Relaxed structures: Y2AuMg

Superlattices of Y2AuMg and Y2AgMg were built with (001) interfaces. Each has n planes of Au and then n of Ag, and n was varied. Each stands free: its atoms and lattice relaxed, so the two kinds of layer share one in-plane lattice. The two pure crystals are given unstrained, in the same structure.

Y4AgAuMg2 (P4/mmm), 1 + 1 superlattice, relaxed in PBEsol (VASP):
{"group": "P4/mmm", "cell": {"a": 5.168, "c": 7.25}, "sites": [["Ag", "1a", 0, 0, 0], ["Au", "1d", 0.5, 0.5, 0.5], ["Mg", "1b", 0, 0, 0.5], ["Mg", "1c", 0.5, 0.5, 0], ["Y", "4i", 0, 0.5, 0.2526]]}

Y4AgAuMg2 (P4/nmm), 2 + 2 superlattice, relaxed in PBEsol (VASP):
{"group": "P4/nmm", "origin": 2, "cell": {"a": 5.16, "c": 14.54}, "sites": [["Ag", "2c", 0.25, 0.25, 0.1262], ["Au", "2c", 0.25, 0.25, 0.6236], ["Mg", "2c", 0.25, 0.25, 0.3759], ["Mg", "2c", 0.25, 0.25, 0.8743], ["Y", "2a", 0.25, 0.75, 0], ["Y", "2b", 0.25, 0.75, 0.5], ["Y", "4f", 0.25, 0.75, 0.253]]}
